Ca4V3RuO12 (I4/mmm)

The starting structure is that of Sr4MoFe3O12 (Im-3m), with Fe replaced by V, Sr replaced by Ca, and Mo replaced by Ru.

VASP relaxed the atoms and the lattice in PBE+U, with PBE PAW potentials (O, Ca_pv, V_pv, Ru_pv), a 520 eV cutoff, Gaussian smearing of 0.05 eV, U = 3.25 eV on V d and 4×4×4 k-points along the computed cell's own vectors. r2SCAN was run once at that geometry, with no U, from the same starting spins. The spins are collinear and spin–orbit coupling is left out, so no moment has an orbital part. An atom's moment is the part within a sphere round it, so the atoms' moments needn't add up to the cell's. In a test, such moments on V to Ni lay typically 0.2 to 0.4 μB from measured ordered moments. In a test, a search of spin orders like the one below ended with antiparallel spins for three in four known antiferromagnets, and with parallel ones for seven in eight ferromagnets.

Computing times, on virtual CPUs of a shared Intel Xeon server
Method | k-points | Work | Runs | Total CPU time
PBE+U (VASP) | 4×4×4 | 1 cell of 20 atoms, relaxed | 10 | 7.4 h
r2SCAN (VASP) | 4×4×4 | 1 cell of 20 atoms, fixed geometry | 1 | 37 min
A total includes any relaxation, mostly from another method's geometry, and further runs for band edges, spin states, other properties or references, whose cells and meshes can differ.

A machine-learned potential finds that the relaxed structure, once disturbed, distorts and gains about 46 meV per atom or more. The relaxed crystal lies within 0.1 Å of the higher symmetry Im-3m. In a test of crystals so near a higher symmetry, about one in twenty had stopped over 1 meV per atom short of its minimum. In a metal, r2SCAN tends to overstate moments. The PBE+U formation energy is against the pure elements, each relaxed by the same method but with no U on V. It includes the fitted corrections of Wang et al. (2021) that the Materials Project uses: −0.687 eV for each O and −1.700 eV for each V. In a test on known compounds, such values lay typically 0.05 eV per atom from measured enthalpies, and over 0.18 in one case of ten. It doesn't show whether the crystal is stable against other compounds.

The crystal is tetragonal, I4/mmm (No. 139), with a = 7.734 Å, c = 7.695 Å. These and the sites are of the conventional cell, and the computed one has 20 atoms.

Element | Site | Position | Spin moment in PBE+U (μB) | Spin moment in r2SCAN (μB)
O | 8i | 0, 0.2518, 0 | 0.10 | 0.06
O | 8j | 0.2464, 1/2, 0 | 0.04 | 0.01
O | 4d | 0, 1/2, 1/4 | 0.01 | 0.03
O | 4e | 0, 0, 0.2568 | −0.01 | −0.02
Ca | 8f | 1/4, 1/4, 1/4 | 0.00 | 0.00
V | 4c | 0, 1/2, 0 | −0.90 | −0.66
V | 2b | 0, 0, 1/2 | 0.96 | 0.70
Ru | 2a | 0, 0, 0 | 1.17 | 0.71

Net spin moment of the 20-atom cell: PBE+U gives 1.00 μB, r2SCAN gives 0.43 μB
Formation energy: PBE+U gives −2.701 eV/atom
Volume: PBE+U gives 11.51 Å³ per atom

In PBE+U the state given has antiparallel spins that don't cancel, and no gap or one of under 0.1 eV. Its spins started with sizes of 3 μB on V and 2 μB on Ru. The crystal was first relaxed from a start with parallel spins, and two other patterns of signs were then tried at that geometry. The lower lay 7 meV per atom of Ru or V below the first state, so it was relaxed in its turn and is the one given. The first had antiparallel spins that don't cancel, with a net moment of 1.00 μB for this cell. So small a difference leaves the true order open. The relaxation kept the symmetry of the atoms and their starting spins. Any distortions of under 0.02 Å were then averaged out. The crystal started in the space group Im-3m and ended in I4/mmm. That change may belong to this one state at 0 K, and need not be seen in a sample. r2SCAN reached another spin state than PBE+U did.